Relaxed structures: Cs2ZrO3

One point defect at a time was put into Cs2ZrO3: O vacancy (6-fold site); Zr vacancy; Cs vacancy. The perfect cell has 36 atoms. Its lattice was held, and the atoms relaxed.

Cs2ZrO3 (Cmcm), relaxed in PBEsol:
{"group": "Cmcm", "cell": {"a": 11.219, "b": 7.617, "c": 5.91}, "sites": [["Cs", "8g", 0.163, 0.1454, 0.75], ["O", "4c", 0, 0.1644, 0.25], ["O", "8e", 0.1188, 0.5, 0], ["Zr", "4c", 0, 0.4156, 0.25]]}

A neutral O vacancy (6-fold site) in Cs2ZrO3 (Cmcm), 36-atom cell, relaxed in PBEsol:
{"group": "C2", "cell": {"a": 14.062, "b": 11.219, "c": 9.641, "beta": 95.01}, "sites": [["Cs", "4c", 0.0286, 0.1645, 0.8183], ["Cs", "4c", 0.036, 0.8406, 0.8192], ["Cs", "4c", 0.1313, 0.6609, 0.5073], ["Cs", "4c", 0.1323, 0.3347, 0.5178], ["Cs", "4c", 0.2004, 0.3386, 0.1573], ["Cs", "4c", 0.2116, 0.6627, 0.1508], ["O", "2a", 0, 0.3867, 0], ["O", "2b", 0, 0.1171, 0.5], ["O", "2b", 0, 0.8793, 0.5], ["O", "4c", 0.0269, 0.4904, 0.3107], ["O", "4c", 0.1362, 0.0136, 0.0285], ["O", "4c", 0.1633, 0.6184, 0.828], ["O", "4c", 0.1651, 0.8821, 0.3296], ["O", "4c", 0.1686, 0.1194, 0.3377], ["O", "4c", 0.1708, 0.3807, 0.8411], ["O", "4c", 0.1951, 0.9961, 0.6404], ["Zr", "4c", 0.057, 0.4948, 0.855], ["Zr", "4c", 0.1114, 0.9983, 0.4732], ["Zr", "4c", 0.2212, 0.0031, 0.1941]]}

A neutral Zr vacancy in Cs2ZrO3 (Cmcm), 36-atom cell, spin-polarized, relaxed in PBEsol:
35
Lattice="-5.6097 3.8083 -5.9102 5.6097 3.8083 -5.9102 0 -7.6166 -5.9102" pbc="T T T"
Zr 0 3.17 -13.285
O 0 1.26 -13.232
Cs -1.778 -1.178 -13.126
Cs 1.778 -1.178 -13.126
O -1.334 3.851 -11.842
O 1.334 3.851 -11.842
O 0 -0.934 -10.548
Cs -1.879 1.224 -10.361
Cs 1.879 1.224 -10.361
Zr 0 4.522 -10.382
O 0 6.43 -10.42
Cs -3.653 -2.77 -10.261
Cs 3.653 -2.77 -10.261
O -4.276 0.001 -8.854
O 4.276 0.001 -8.854
O -1.341 3.863 -8.929
O 1.341 3.863 -8.929
O -1.472 -3.866 -8.572
O 1.472 -3.866 -8.572
O 0 1.189 -7.686
Zr 0 3.103 -7.499
O 0 -6.447 -7.445
Cs -1.805 -1.091 -7.424
Cs 1.805 -1.091 -7.424
Cs -3.793 2.709 -7.413
Cs 3.793 2.709 -7.413
Zr 0 -4.532 -7.329
O -1.385 3.633 -6.095
O 1.385 3.633 -6.095
O -1.344 -3.883 -5.84
O 1.344 -3.883 -5.84
O 0 -1.268 -4.454
Zr 0 -3.184 -4.408
Cs -1.796 1.243 -4.389
Cs 1.796 1.243 -4.389

A neutral Cs vacancy in Cs2ZrO3 (Cmcm), 36-atom cell, spin-polarized, relaxed in PBEsol:
35
Lattice="-5.6097 3.8083 -5.9102 5.6097 3.8083 -5.9102 0 -7.6166 -5.9102" pbc="T T T"
Cs 1.765 -0.863 -13.735
Zr -0.051 3.186 -13.289
O -0.147 1.277 -13.222
Cs -1.89 -1.171 -13.077
O 1.31 3.732 -11.804
O -1.359 3.86 -11.823
Cs 1.819 1.007 -10.445
Zr 0.045 -3.159 -10.342
Cs 4.028 -2.773 -10.312
O -0.012 -1.244 -10.308
Cs -1.88 1.155 -10.28
Zr -0.001 4.405 -10.331
O 0.09 6.301 -10.34
O -1.265 -3.796 -8.867
O 1.37 -3.816 -8.864
O 4.255 -0.006 -8.89
O 1.354 3.74 -8.883
O -4.326 0.118 -8.809
O -1.312 3.802 -8.823
O -0.024 -6.371 -7.53
Cs -1.9 -1.155 -7.521
Zr 0.014 -4.462 -7.404
Cs 1.804 -1.103 -7.405
O -0.006 1.219 -7.382
Cs 3.77 2.71 -7.429
Zr 0.044 3.133 -7.381
Cs -3.813 2.913 -6.976
O -1.318 -3.854 -5.922
O 1.322 -3.742 -5.929
O -1.249 3.766 -5.892
O 1.376 3.788 -5.913
O -0.063 -1.251 -4.51
Cs -1.798 1.071 -4.477
Zr 0.002 -3.16 -4.441
Cs 1.829 1.058 -4.346
